Relaxed structures: BaCdS2O8

In BaCdS2O8, a fraction x of the S atoms was replaced by Se. Every composition used one cell of 24 atoms with 4 of these sites, and the atoms and the lattice relaxed.

BaCdS2O8 (P-1), relaxed in r2SCAN (VASP):
{"group": "P-1", "cell": {"a": 5.004, "b": 5.004, "c": 8.02, "alpha": 108.18, "beta": 90.0, "gamma": 120.0}, "sites": [["Ba", "1a", 0, 0, 0], ["Cd", "1f", 0.5, 0, 0.5], ["O", "2i", 0.0479, 0.8283, 0.3153], ["O", "2i", 0.2195, 0.7328, 0.6847], ["O", "2i", 0.3148, 0.6295, 0.9442], ["O", "2i", 0.4869, 0.5348, 0.3154], ["S", "2i", 0.2487, 0.4975, 0.7462]]}

BaCdS2O8 (P-1), relaxed in PBEsol (VASP):
{"group": "P-1", "cell": {"a": 4.982, "b": 4.983, "c": 7.992, "alpha": 90.0, "beta": 108.16, "gamma": 120.0}, "sites": [["Ba", "1a", 0, 0, 0], ["Cd", "1g", 0, 0.5, 0.5], ["O", "2i", 0.1681, 0.9499, 0.6854], ["O", "2i", 0.2644, 0.7819, 0.3145], ["O", "2i", 0.3686, 0.6842, 0.0528], ["O", "2i", 0.4674, 0.5174, 0.6853], ["S", "2i", 0.4982, 0.2491, 0.7472]]}

Ba2Cd2SeS3O16 (P1), relaxed in PBEsol (VASP):
24
Lattice="5.0227 -0.0008 0.0011 2.5099 -1.4525 -7.496 -0.0014 8.707 0.001" pbc="T T T"
O 5.025 0.003 -7.242
O 2.5 4.351 -7.096
Se 5.037 -0.001 -5.575
S 2.491 4.351 -5.602
O 6.634 -0.07 -5.1
O 4.322 1.422 -5.081
O 1.745 3.148 -5.142
O 3.902 4.311 -5.136
O 1.808 5.593 -5.149
O 4.185 7.355 -5.101
Cd 2.501 1.504 -3.7
Cd 5.027 5.748 -3.731
O 3.256 -0.252 -2.369
O 3.186 6.001 -2.363
O 1.097 7.285 -2.381
O 5.679 1.654 -2.338
O 3.607 2.967 -2.332
O 5.779 4.1 -2.345
S 5.021 2.907 -1.87
S 2.512 7.249 -1.915
O 5.028 2.915 -0.384
O 2.501 7.248 -0.421
Ba 5.031 8.665 -0.051
Ba 2.5 4.394 -0.006

BaCdSeSO8 (P1), relaxed in r2SCAN (VASP):
24
Lattice="5.09 -0.0002 0.0001 2.5449 -1.4688 -7.5538 -0.0003 8.8138 -0.0003" pbc="T T T"
O 5.09 -0.001 -7.275
O 2.545 4.406 -7.275
Se 5.09 0 -5.616
Se 2.545 4.407 -5.616
O 6.672 -0.056 -5.136
O 4.347 1.398 -5.136
O 6.795 3.065 -5.135
O 4.126 4.351 -5.136
O 1.802 5.805 -5.137
O 4.25 7.472 -5.135
Cd 2.545 1.469 -3.709
Cd 5.09 5.876 -3.709
O 3.288 -0.275 -2.376
O 5.752 1.697 -2.377
O 3.685 2.985 -2.377
O 5.833 4.132 -2.377
O 3.207 6.104 -2.377
O 1.139 7.392 -2.377
S 5.09 2.938 -1.913
S 2.545 7.345 -1.914
O 5.09 2.938 -0.434
O 2.545 7.345 -0.434
Ba 5.09 0 -0.061
Ba 2.545 4.407 -0.062

BaCdSeSO8 (P1), relaxed in PBEsol (VASP):
24
Lattice="5.0658 0 0.0003 2.5325 -1.4614 -7.5353 0 8.7724 -0.0007" pbc="T T T"
O 5.065 0.001 -7.277
O 2.532 4.387 -7.277
Se 5.065 0.001 -5.607
Se 2.533 4.387 -5.607
O 6.66 -0.067 -5.128
O 4.327 1.416 -5.127
O 6.742 3.04 -5.128
O 4.127 4.319 -5.128
O 1.794 5.802 -5.127
O 4.209 7.426 -5.128
Cd 2.532 1.463 -3.704
Cd 5.065 5.849 -3.704
O 3.286 -0.263 -2.366
O 5.728 1.672 -2.365
O 3.65 2.976 -2.366
O 5.819 4.123 -2.366
O 3.195 6.058 -2.366
O 1.118 7.362 -2.366
S 5.066 2.924 -1.901
S 2.533 7.31 -1.902
O 5.066 2.924 -0.413
O 2.533 7.311 -0.413
Ba 5.066 0 -0.063
Ba 2.533 4.386 -0.064

Ba2Cd2Se3SO16 (P1), relaxed in PBEsol (VASP):
24
Lattice="5.1075 -0.0011 0.0014 2.552 -1.4777 -7.5515 -0.0018 8.8543 0.0016" pbc="T T T"
Ba 5.092 2.996 -7.497
Ba 2.563 7.328 -7.536
O 5.112 -0.002 -7.283
O 2.539 4.426 -7.141
S 2.533 4.424 -5.65
Se 5.122 -0.001 -5.618
O 1.78 3.224 -5.187
O 3.947 4.376 -5.184
O 1.857 5.671 -5.192
O 6.72 -0.084 -5.137
O 4.415 1.43 -5.124
O 4.256 7.506 -5.138
Cd 2.545 1.531 -3.792
Cd 5.111 5.843 -3.821
O 3.412 -0.126 -2.425
O 5.834 1.531 -2.389
O 3.512 3.042 -2.382
O 0.866 4.288 -2.401
O 3.294 5.956 -2.422
O 0.957 7.433 -2.439
Se 2.554 7.376 -1.959
Se 5.105 2.951 -1.898
O 2.544 7.37 -0.286
O 5.113 2.966 -0.232

BaCdSe2O8 (P-1), relaxed in r2SCAN (VASP):
{"group": "P-1", "cell": {"a": 5.175, "b": 5.176, "c": 8.17, "alpha": 90.01, "beta": 108.46, "gamma": 119.99}, "sites": [["Ba", "1a", 0, 0, 0], ["Cd", "1g", 0, 0.5, 0.5], ["O", "2i", 0.1398, 0.2114, 0.6805], ["O", "2i", 0.248, 0.4593, 0.3195], ["O", "2i", 0.3588, 0.6795, 0.0382], ["O", "2i", 0.4692, 0.9285, 0.6804], ["Se", "2i", 0.4959, 0.248, 0.7438]]}

BaCdSe2O8 (P-1), relaxed in PBEsol (VASP):
{"group": "P-1", "cell": {"a": 5.151, "b": 5.152, "c": 8.141, "alpha": 71.56, "beta": 71.56, "gamma": 60.01}, "sites": [["Ba", "1a", 0, 0, 0], ["Cd", "1h", 0.5, 0.5, 0.5], ["O", "2i", 0.0738, 0.4542, 0.6809], ["O", "2i", 0.2091, 0.9259, 0.319], ["O", "2i", 0.3216, 0.3215, 0.0353], ["O", "2i", 0.4539, 0.7912, 0.6809], ["Se", "2i", 0.2483, 0.2481, 0.2554]]}
